Relaxed structures: HfW2TiO8

A uniaxial stress strained HfW2TiO8 along [010]. Positive strain is tensile. Indices refer to the conventional cell of the ordered crystal (Pm). The atoms and the rest of the lattice relaxed, so that the only stress is the imposed one.

HfW2TiO8 (Pm), -1% uniaxial strain along [010], relaxed in PBEsol (VASP):
{"group": "Pm", "cell": {"a": 4.829, "b": 2.889, "c": 9.666, "beta": 90.13}, "sites": [["Hf", "1b", 0.0074, 0.5, 0.5078], ["O", "1a", 0.209, 0, 0.894], ["O", "1a", 0.2111, 0, 0.3955], ["O", "1a", 0.7751, 0, 0.1017], ["O", "1a", 0.8045, 0, 0.6069], ["O", "1b", 0.2744, 0.5, 0.1426], ["O", "1b", 0.3215, 0.5, 0.6559], ["O", "1b", 0.6992, 0.5, 0.8514], ["O", "1b", 0.7055, 0.5, 0.351], ["Ti", "1a", 0.5009, 0, 0.7526], ["W", "1a", 0.4971, 0, 0.2468], ["W", "1b", 0.9943, 0.5, 0.9938]]}

HfW2TiO8 (Pm), -2% uniaxial strain along [010], relaxed in PBEsol (VASP):
{"group": "Pm", "cell": {"a": 4.844, "b": 2.86, "c": 9.695, "beta": 90.14}, "sites": [["Hf", "1b", 0.0078, 0.5, 0.5078], ["O", "1a", 0.2095, 0, 0.8933], ["O", "1a", 0.2119, 0, 0.395], ["O", "1a", 0.7736, 0, 0.102], ["O", "1a", 0.8041, 0, 0.6074], ["O", "1b", 0.273, 0.5, 0.1422], ["O", "1b", 0.3211, 0.5, 0.6553], ["O", "1b", 0.6997, 0.5, 0.8519], ["O", "1b", 0.7063, 0.5, 0.3516], ["Ti", "1a", 0.5013, 0, 0.7527], ["W", "1a", 0.4972, 0, 0.2469], ["W", "1b", 0.9943, 0.5, 0.9939]]}

HfW2TiO8 (Pm), -3% uniaxial strain along [010], relaxed in PBEsol (VASP):
{"group": "Pm", "cell": {"a": 4.858, "b": 2.831, "c": 9.725, "beta": 90.16}, "sites": [["Hf", "1b", 0.0082, 0.5, 0.5078], ["O", "1a", 0.2103, 0, 0.8929], ["O", "1a", 0.2129, 0, 0.3946], ["O", "1a", 0.7721, 0, 0.1021], ["O", "1a", 0.8033, 0, 0.6079], ["O", "1b", 0.2715, 0.5, 0.142], ["O", "1b", 0.3203, 0.5, 0.6548], ["O", "1b", 0.7007, 0.5, 0.8523], ["O", "1b", 0.7074, 0.5, 0.352], ["Ti", "1a", 0.5018, 0, 0.7527], ["W", "1a", 0.4972, 0, 0.2469], ["W", "1b", 0.9944, 0.5, 0.994]]}

HfW2TiO8 (Pm), -3% uniaxial strain along [010], other dimensions held, relaxed in PBEsol (VASP):
{"group": "Pm", "cell": {"a": 4.81, "b": 2.831, "c": 9.645, "beta": 90.11}, "sites": [["Hf", "1b", 0.0075, 0.5, 0.5083], ["O", "1a", 0.2123, 0, 0.893], ["O", "1a", 0.2134, 0, 0.3956], ["O", "1a", 0.7721, 0, 0.1013], ["O", "1a", 0.8004, 0, 0.608], ["O", "1b", 0.2713, 0.5, 0.1426], ["O", "1b", 0.3189, 0.5, 0.6551], ["O", "1b", 0.7009, 0.5, 0.8513], ["O", "1b", 0.7095, 0.5, 0.3517], ["Ti", "1a", 0.5018, 0, 0.7523], ["W", "1a", 0.4972, 0, 0.2472], ["W", "1b", 0.9946, 0.5, 0.9935]]}
